Tetragonal BaAuSi2Ge from first principles

This crystal was derived from BaAuAl2Ge (I4mm) by replacing Al by Si.

How was it computed?
Our DFT code relaxed the cell in r2SCAN, with our DFT code's soft PAW datasets, plane waves to 500 eV, Gaussian smearing of 0.1 eV. A copy was also relaxed with the hybrid HSE06 (our DFT code).

Computing times, on virtual CPUs of a shared AMD EPYC server
Method | k-points | One run
r2SCAN (our DFT code) | 9×9×9 | 54 s on 1 CPU
r2SCAN+D3(BJ) (VASP) | 9×9×9 | not given
OFR2 (VASP) | 9×9×9 | not given
HSE06 (our DFT code) | 7×7×7 | 60 s on 4 CPUs
One run is the wall time to compute the 5-atom cell from scratch, at fixed geometry with those k-points, plus any analysis of its bands, orbitals and charges, which differs between methods.

The plasma energy is the unscreened one, from the bands' slopes on the Fermi surface, which was sampled on a fine grid of its own, and not on the k-mesh. It is not the plasmon's energy, which is shifted by transitions between bands. Among metals that have been measured, Drude fits to optical data mostly come within 10% of such values for simple and noble metals. They are up to about 40% lower for transition metals and their compounds, and lower still for strongly correlated ones. The mean over directions is a root mean square, and can be far from the value in any one direction: here the values in the basal plane and along c differ by a factor of up to 2.7. Spin-orbit coupling can matter with Au: in tests on metals with 5d elements, it lowered the plasma energy by 5% typically and 17% at most. The resistivity is only the part that phonons cause in a perfect, ordered crystal, by the Boltzmann equation with harmonic phonons and no thermal expansion. In tests, half of 74 compounds measured 1.1 to 2 times r2SCAN's value, or 1.2 to 2.1 times PBEsol's, in part from their defects. A quarter measured more, carbides often several times as much, and a few about a third less than was computed. Spin-orbit coupling is left out, and can matter with Au: in tests with Ta, W, Re, Ir and Pt, leaving it out put the resistivity 4 to 36% low. The mean over directions is the inverse of the mean conductivity, and is near a polycrystal's value. HSE06 tends to make a metal's bands too wide and its moments too large, so a GGA is often nearer to measurement.

What does the calculation predict?
Property | r2SCAN | HSE06
Formation energy (eV/atom) | −0.397 | −0.371
Volume per atom (Å³) | 21.51 | 21.28
Resistivity from phonons at 300 K (mean over directions), in μΩ cm | 20.9 | n/a
Drude plasma energy (mean over directions), in eV | 4.95 | n/a

It has no band gap in r2SCAN. It has none in HSE06 either.

What is known of its stability?
At 0 K, r2SCAN finds no imaginary vibration in a supercell of 135 atoms.

Where are the atoms?
data_BaAuSi2Ge
_symmetry_space_group_name_H-M 'I4mm'
_symmetry_Int_Tables_number 107
_cell_length_a 4.565
_cell_length_b 4.565
_cell_length_c 10.318
_cell_angle_alpha 90
_cell_angle_beta 90
_cell_angle_gamma 90
loop_
_atom_site_label
_atom_site_fract_x
_atom_site_fract_y
_atom_site_fract_z
Si1 0 0.5 0.255
Ge1 0 0 0.3828
Ba1 0 0 0.0009
Au1 0 0 0.6521